Relaxed structures: Ti4Si3Ge

The amount of Ta in Ti4Si3Ge was varied, by putting it in place of one Ti atom (site 1 of 2) in cells of 32, 16 and 8 atoms. In each cell the atoms and the lattice relaxed.

Ta substituting for Ti (site 1 of 2) in Ti4Si3Ge (P2/m), 6.25% Ta, relaxed in PBEsol (VASP):
32
Lattice="4.071 0 -7.4016 4.2996 -7.2203 0.1367 -4.2996 -7.2203 -0.1367" pbc="T T T"
Ti 8.145 -7.22 -7.265
Ge 1.757 -10.827 -5.591
Ge 1.803 -7.22 -5.599
Ge 1.757 -3.614 -5.591
Si 3.903 -12.624 -5.532
Si 3.903 -9.023 -5.532
Ge 6.017 -7.22 -5.465
Si 3.903 -5.417 -5.532
Si 3.903 -1.816 -5.532
Ta -0.329 -7.22 -3.751
Ti 1.817 -12.636 -3.664
Ti 1.833 -9.022 -3.658
Ti 1.833 -5.418 -3.658
Ti 1.817 -1.805 -3.664
Ti 3.969 -10.833 -3.624
Ti 3.973 -7.22 -3.622
Ti 3.969 -3.608 -3.624
Si -2.479 -7.22 -1.958
Si -0.267 -9.053 -1.879
Si -0.267 -5.388 -1.879
Si 1.875 -10.832 -1.822
Si 4.032 -9.021 -1.75
Si 1.932 -7.22 -1.812
Si 4.032 -5.42 -1.75
Si 1.875 -3.609 -1.822
Ti -2.375 -9.026 -0.122
Ti -0.22 -7.22 -0.063
Ti -2.375 -5.414 -0.122
Ti -0.222 -10.835 -0.023
Ti 1.924 -9.028 0.017
Ti 1.924 -5.412 0.017
Ti -0.222 -3.605 -0.023

Ta substituting for Ti (site 1 of 2) in Ti4Si3Ge (P2/m), 12.5% Ta, relaxed in PBEsol (VASP):
16
Lattice="-4.3292 3.5943 -0.1177 4.3292 3.5943 0.1177 -0.1974 -3.5943 -7.5469" pbc="T T T"
Ti 3.899 0 -7.405
Si -0.38 -1.78 -5.682
Ge -2.488 0 -5.731
Si -0.38 1.78 -5.682
Ge 1.743 0 -5.615
Ti -0.311 0 -3.773
Ti -2.476 1.792 -3.789
Ta -0.317 3.594 -3.761
Ti 1.853 1.802 -3.671
Si -2.5 3.594 -1.952
Si -0.257 1.767 -1.875
Si -0.257 5.422 -1.875
Si 1.98 3.594 -1.822
Ti -0.221 3.594 -0.064
Ti 1.936 1.796 0.004
Ti 1.936 5.393 0.004

Ta substituting for Ti (site 1 of 2) in Ti4Si3Ge (P2/m), 25% Ta, relaxed in PBEsol (VASP):
8
Lattice="0 -3.5759 0 -4.4209 0 0.0004 -0.0016 0 -7.5124" pbc="T T T"
Si -0.226 -1.788 -5.667
Ge -2.436 0 -5.642
Ta -0.225 0 -3.754
Ti -2.435 -1.788 -3.702
Si -2.435 0 -1.874
Si -0.225 -1.788 -1.841
Ti -2.435 -1.788 -0.054
Ti -0.224 0 -0.002
